Cubic Cu6Al2B from first principles

Cu6Al2B was derived from Rh6Al2B (Fm-3m) by replacing Rh by Cu.

How was it computed?
The geometry is from r2SCAN (our DFT code, 500 eV cutoff) under symmetry constraints. Single-point runs followed with the hybrid HSE06 (our DFT code) and the hybrid HSEsol+SOC (our DFT code). Values from PBEsol (our DFT code) follow a separate relaxation.

Computing times, on virtual CPUs of a shared AMD EPYC server
Method | k-points | One run
r2SCAN (our DFT code) | 8×8×8 | 30 s on 1 CPU
r2SCAN (VASP) | 8×8×8 | not given
PBEsol (our DFT code) | 8×8×8 | 16 s on 1 CPU
TM (VASP) | 8×8×8 | not given
HSE06 (our DFT code) | 8×8×8 | 37 s on 8 CPUs
HSEsol+SOC (our DFT code) | 8×8×8 | 3.2 min on 16 CPUs
One run is the wall time to compute the 9-atom cell from scratch, at fixed geometry with those k-points, plus any analysis of its bands, orbitals and charges, which differs between methods.

HSE06 tends to make a metal's bands too wide and its moments too large, so a GGA is often nearer to measurement. HSEsol+SOC tends to make a metal's bands too wide and its moments too large, so a GGA is often nearer to measurement. HSEsol is HSE06's screened hybrid on PBEsol in place of PBE. The density of states is a broadened average over interpolated bands, and can be 20% or more from the value at the Fermi level itself.

Where are the atoms?
The crystal is cubic (Fm-3m). Its primitive cell in extended XYZ format, in Å:
9
Lattice="0 3.7643 3.7643 3.7643 0 3.7643 3.7643 3.7643 0" pbc="T T T"
B 0 0 0
Al 1.882 1.882 1.882
Al 5.646 5.646 5.646
Cu 1.964 3.764 3.764
Cu 5.565 3.764 3.764
Cu 3.764 1.964 3.764
Cu 3.764 5.565 3.764
Cu 3.764 3.764 1.964
Cu 3.764 3.764 5.565

What does the calculation predict?
Formation energy (eV/atom): r2SCAN gives 0.039, PBEsol gives 0.020
Volume per atom (Å³): r2SCAN gives 11.85, PBEsol gives 11.77
Density of states at E_F (states/eV per atom): r2SCAN gives 0.28, HSE06 gives 0.18, PBEsol gives 0.31, HSEsol+SOC gives 0.19
Highest phonon at Γ (cm⁻¹): PBEsol gives 643

It has no band gap in r2SCAN. It has none in HSE06 or HSEsol+SOC either.

What is known of its stability?
At 0 K, PBEsol finds an imaginary vibration in a supercell of 72 atoms, which may only come from too few k-points. In r2SCAN it is unstable against its elements.